Relaxed structures: Rb2PdI6

In Rb2PdI6, every Rb atom was replaced by Na or Cs. Each began in the structure of Rb2PdI6, and the atoms and the lattice relaxed within its symmetry.

Cs2PdI6 (Fm-3m), held on the lattice of Rb2PdI6, relaxed in PBEsol:
{"group": "Fm-3m", "cell": {"a": 11.043}, "sites": [["Cs", "8c", 0.25, 0.25, 0.25], ["I", "24e", 0, 0, 0.243], ["Pd", "4a", 0, 0, 0]]}
